Relaxed structures: W3MoS8

Biaxial strain was applied to W3MoS8 in the (010) plane. Positive strain is tensile. Indices refer to the conventional cell of the ordered crystal (Pmm2). On the hexagonal axes of the simpler crystal in which Mo and W aren't told apart, (010) is of the type {0001}. The atoms and the rest of the lattice relaxed, so that the only stress is the imposed one.

W3MoS8 (Pmm2), -0.8% biaxial strain in the (010) plane, relaxed in PBE+D3(BJ):
{"group": "Pmm2", "cell": {"a": 3.128, "b": 12.161, "c": 5.418}, "sites": [["Mo", "1c", 0.5, 0, 0.8325], ["S", "2g", 0, 0.1298, 0.6667], ["S", "2g", 0, 0.3697, 0.3334], ["S", "2h", 0.5, 0.1298, 0.1665], ["S", "2h", 0.5, 0.3697, 0.8333], ["W", "1a", 0, 0, 0.3342], ["W", "1b", 0, 0.5, 0.6667], ["W", "1d", 0.5, 0.5, 0.1667]]}

W3MoS8 (Pmm2), +0.8% biaxial strain in the (010) plane, relaxed in PBE+D3(BJ):
{"group": "Pmm2", "cell": {"a": 3.179, "b": 12.097, "c": 5.505}, "sites": [["Mo", "1c", 0.5, 0, 0.8323], ["S", "2g", 0, 0.129, 0.6665], ["S", "2g", 0, 0.3705, 0.3334], ["S", "2h", 0.5, 0.129, 0.1668], ["S", "2h", 0.5, 0.3705, 0.8333], ["W", "1a", 0, 0, 0.3344], ["W", "1b", 0, 0.5, 0.6667], ["W", "1d", 0.5, 0.5, 0.1667]]}

W3MoS8 (Pmm2), +1.6% biaxial strain in the (010) plane, relaxed in PBE+D3(BJ):
{"group": "Pmm2", "cell": {"a": 3.204, "b": 12.066, "c": 5.549}, "sites": [["Mo", "1c", 0.5, 0, 0.8322], ["S", "2g", 0, 0.1287, 0.6663], ["S", "2g", 0, 0.3709, 0.3334], ["S", "2h", 0.5, 0.1286, 0.1669], ["S", "2h", 0.5, 0.3709, 0.8334], ["W", "1a", 0, 0, 0.3344], ["W", "1b", 0, 0.5, 0.6668], ["W", "1d", 0.5, 0.5, 0.1667]]}

W3MoS8 (Pmm2), +1.6% biaxial strain in the (010) plane, other dimensions held, relaxed in PBE+D3(BJ):
{"group": "Pmm2", "cell": {"a": 3.204, "b": 12.114, "c": 5.549}, "sites": [["Mo", "1c", 0.5, 0, 0.8322], ["S", "2g", 0, 0.1282, 0.6663], ["S", "2g", 0, 0.3714, 0.3334], ["S", "2h", 0.5, 0.1281, 0.1669], ["S", "2h", 0.5, 0.3714, 0.8334], ["W", "1a", 0, 0, 0.3344], ["W", "1b", 0, 0.5, 0.6668], ["W", "1d", 0.5, 0.5, 0.1667]]}
